Crystal record: Na5HCl4 (R-3m)

The starting structure is a calculated one from the Alexandria database (agm006096592).

Method
The geometry is from HSE06 (VASP, 520 eV cutoff) under symmetry constraints. Single-point runs followed with r2SCAN-L (VASP). Values from r2SCAN (VASP) and the machine-learned potential PET-OMat-S+D3(BJ) follow a separate relaxation.

Computing times, on virtual CPUs of a shared Intel Xeon server
Method | k-points | One run
HSE06 (VASP) | 3×3×3 | 4 min on 4 CPUs
r2SCAN (VASP) | 8×8×8 | 4.7 min on 2 CPUs
r2SCAN-L (VASP) | 8×8×8 | 3.9 min on 2 CPUs
HSEsol (VASP) | 4×4×4 | 5 min on 16 CPUs
PET-OMat-S+D3(BJ) | n/a | under 1 s on 1 CPU
One run is the wall time to compute the 10-atom cell from scratch, at fixed geometry with those k-points, plus any analysis of its bands, orbitals and charges, which differs between methods. Semilocal runs correct the energies, forces and stresses of HSE06 (VASP) for a coarse k-mesh, and a single run's time leaves them out.

r2SCAN-L is an orbital-free form of r2SCAN, which takes the density's Laplacian in place of the kinetic energy density. r2SCAN-L typically makes a semiconductor's gap 0.8 eV too narrow. The HSE06 k-mesh is coarse, which can put its gap about 0.1 eV off.

Structure
data_Na5HCl4
_symmetry_space_group_name_H-M 'R-3m'
_symmetry_Int_Tables_number 166
_cell_length_a 3.909
_cell_length_b 3.909
_cell_length_c 47.881
_cell_angle_alpha 90
_cell_angle_beta 90
_cell_angle_gamma 120
loop_
_atom_site_label
_atom_site_fract_x
_atom_site_fract_y
_atom_site_fract_z
H1 0 0 0.5
Na1 0 0 0
Na2 0 0 0.1948
Na3 0 0 0.4027
Cl1 0 0 0.104
Cl2 0 0 0.2986

Properties
Property | Method and value
Band gap (eV) | HSE06 gives 4.98, r2SCAN gives 4.69, r2SCAN-L gives 4.36
Formation energy (eV/atom) | HSE06 gives −1.561, r2SCAN gives −1.713, PET-OMat-S+D3(BJ) gives −1.698
Volume per atom (Å³) | HSE06 gives 21.12, r2SCAN gives 20.49, PET-OMat-S+D3(BJ) gives 20.27
Bulk modulus (GPa) | PET-OMat-S+D3(BJ) gives 23
Harmonic-mean electron mass (m_e) | r2SCAN gives 0.414, r2SCAN-L gives 0.433
Harmonic-mean hole mass (m_e) | r2SCAN gives 2.90, r2SCAN-L gives 2.99
Shear modulus (GPa) | PET-OMat-S+D3(BJ) gives 15

In HSE06 the gap is indirect; the valence edge is mainly H s.

Stability
At 0 K, PBEsol in the program Quantum ESPRESSO finds no imaginary vibration at the zone centre.